Tetragonal Sr2Mn2OS2F2 from first principles

This crystal was derived from Sr2Mn2OSe2F2 (I4/mmm) by replacing Se by S.

Method
Structure relaxed by HSE06 in our DFT code. Relaxed separately: r2SCAN (our DFT code) and the machine-learned potential SevenNet-l3i5.

Computing times, on virtual CPUs of a shared AMD EPYC server
Method | k-points | One run
HSE06 (our DFT code) | 4×4×4 | 1.9 min on 2 CPUs
r2SCAN (our DFT code) | 7×7×7 | 2.2 min on 1 CPU
r2SCAN+rVV10 (our DFT code) | 7×7×7 | 86 s on 1 CPU
HISS (our DFT code) | 4×4×4 | 1.7 min on 2 CPUs
SevenNet-l3i5 | n/a | under 1 s on 1 CPU
PBEsol+DMFT (w2dynamics) | 8×8×8 | not given
One run is the wall time to compute the 9-atom cell from scratch, at fixed geometry with those k-points, plus any analysis of its bands, orbitals and charges, which differs between methods. Semilocal runs correct the energies, forces and stresses of HSE06 (our DFT code) and HISS (our DFT code) for a coarse k-mesh, and a single run's time leaves them out. DMFT's k-points and times are for primitive cells, which can have fewer atoms, and one run covers its bands and all the iterations of its loop.

The formation energy's elemental references include antiferromagnetic fcc Mn and the S8 molecule. The HSE06 k-mesh is coarse, which can put its gap about 0.05 eV off. Bulk Sr2Mn2OS2F2 was computed with one antiparallel order, which can lower its symmetry. At its relaxed geometry under PBEsol, the parallel order ends about 250 meV per magnetic atom higher, and no other order was tried.

Structure
data_Sr2Mn2OS2F2
_symmetry_space_group_name_H-M 'I4/mmm'
_symmetry_Int_Tables_number 139
_cell_length_a 4.095
_cell_length_b 4.095
_cell_length_c 18.335
_cell_angle_alpha 90
_cell_angle_beta 90
_cell_angle_gamma 90
loop_
_atom_site_label
_atom_site_fract_x
_atom_site_fract_y
_atom_site_fract_z
O1 0 0 0
F1 0 0.5 0.25
Mn1 0 0.5 0
S1 0 0 0.403
Sr1 0 0 0.1734

Stability
At 0 K, HSE06 finds no imaginary vibration at the zone centre, though PBEsol in our DFT code finds a vibration that is very soft or unstable.

Properties
Property | HSE06 | r2SCAN | SevenNet-l3i5
Band gap (eV) | 2.82 | 1.40 | n/a
Formation energy (eV/atom) | −2.556 | −2.646 | n/a
Volume per atom (Å³) | 17.08 | 16.87 | 17.76
Bulk modulus (GPa) | n/a | n/a | 54

In HSE06 the gap is indirect. PBEsol in our DFT code disagrees on the band gap, giving 0.12 eV. LDA in the program VASP disagrees on the band gap, giving 0.13 eV. Dynamical mean-field theory (PBEsol+DMFT in w2dynamics; U = 6.8 eV and J = 0.76 eV on Mn d; a static U of 12 eV on F p and 8 eV on O p and 3 eV on S p) describes the paramagnet at 600 K. Such results depend on U and J, and a gap is typically 0.6 eV off. The paramagnet is an insulator, whose states are 40% Mn d just below the gap and 72% just above. It has a gap of about 3.6 eV and unscreened d moments of up to 4.8 μB.